Relaxed structures: Co5Pt2

Films of Co5Pt2 with (001) faces were cut to different thicknesses. Each has the bulk's composition, and bare surfaces. Indices refer to the conventional cell of the ordered crystal (C2/m). On the cubic axes of the simpler crystal in which Co and Pt aren't told apart, (001) is of the type {210}. The in-plane lattice was held at the bulk's, and all atoms relaxed.

The (001) surface of Co5Pt2 (C2/m), 11.4 Å film, spin-polarized, relaxed in PBEsol:
14
Lattice="3.6024 0 0 -1.8012 4.0604 0 0 0 23.5549" pbc="T T F"
Co 0 1.737 6.752
Pt 1.801 0.066 7.282
Co 1.801 2.499 8.116
Co 0 0.825 8.917
Co 0 3.308 9.75
Pt 1.801 1.68 10.511
Co 0 0.006 11.378
Co 0 2.539 12.177
Pt 1.801 0.865 13.044
Co 1.801 3.298 13.805
Co 0 1.72 14.638
Co 1.801 0.046 15.439
Pt 1.801 2.479 16.273
Co 0 0.808 16.803

The (001) surface of Co5Pt2 (C2/m), 17.1 Å film, spin-polarized, relaxed in PBEsol:
21
Lattice="3.6024 0 0 -1.8012 4.0604 0 0 0 29.2534" pbc="T T F"
Co 0 1.736 6.749
Pt 1.801 0.064 7.278
Co 1.801 2.498 8.114
Co 0 0.826 8.915
Co 0 3.31 9.745
Pt 1.801 1.683 10.509
Co 0 0.007 11.366
Co 0 2.54 12.187
Pt 1.801 0.867 13.043
Co 1.801 3.31 13.802
Co 0 1.697 14.627
Co 1.801 0.084 15.451
Pt 1.801 2.527 16.21
Co 0 0.853 17.067
Co 0 3.387 17.888
Pt 1.801 1.71 18.744
Co 0 0.083 19.509
Co 0 2.567 20.338
Co 1.801 0.895 21.14
Pt 1.801 3.329 21.975
Co 0 1.657 22.505
